Monoclinic Pt3AgRu4 from first principles

Pt3AgRu4 was derived from Co3AgCu4 (P2/m; itself made from Cu by substitution) by replacing Co by Pt, then replacing Cu by Ru.

Method
We optimised the atoms and lattice with plane-wave PBEsol in GPAW, keeping the symmetry. For comparison we relaxed it with the machine-learned potential PET-OMat-S.

Computing times, on virtual CPUs of a shared Intel Xeon server
Method | k-points | One run
PBEsol (GPAW) | 7×14×5 | 3.1 min on 8 CPUs
PET-OMat-S | n/a | under 1 s on 1 CPU
PBEsol+DMFT (w2dynamics) | 14×6×4 | not given
One run is the wall time to compute the 8-atom cell from scratch, at fixed geometry with those k-points, plus any analysis of its bands, orbitals and charges, which differs between methods. DMFT's k-points and times are for primitive cells, which can have fewer atoms, and one run covers its bands and all the iterations of its loop.

The density of states is a broadened average over interpolated bands, and can be 20% or more from the value at the Fermi level itself.

Structure
The crystal is monoclinic (P2/m). Its primitive cell in extended XYZ format, in Å:
8
Lattice="5.4554 0 -0.0249 0 2.7068 0 -0.0319 0 7.771" pbc="T T T"
Pt 1.353 0 5.72
Pt 4.07 0 2.026
Pt 0 1.353 0
Ru 4.122 0 5.684
Ru 2.712 1.353 3.873
Ru -0.016 1.353 3.885
Ru 1.302 0 2.062
Ag 2.728 1.353 -0.012

Properties
Formation energy (eV/atom): PBEsol gives 0.113, PET-OMat-S gives 0.111
Volume per atom (Å³): PBEsol gives 14.34, PET-OMat-S gives 14.89
Bulk modulus (GPa): PET-OMat-S gives 233
Density of states at E_F (states/eV per atom): PBEsol gives 1.10

It has no band gap in PBEsol, and the states at the Fermi level are mainly Ru d and Pt d. Dynamical mean-field theory (PBEsol+DMFT in w2dynamics; U = 4.7 eV and J = 0.62 eV on Ru d) describes the paramagnet at 600 K. Such results depend on U and J. The paramagnet is a Fermi liquid. It has a mass enhancement of 1.2 and no large unscreened d moment.

Stability
At 0 K, PET-OMat-S finds no imaginary vibration in a supercell of 64 atoms. In PBEsol it is unstable against its elements.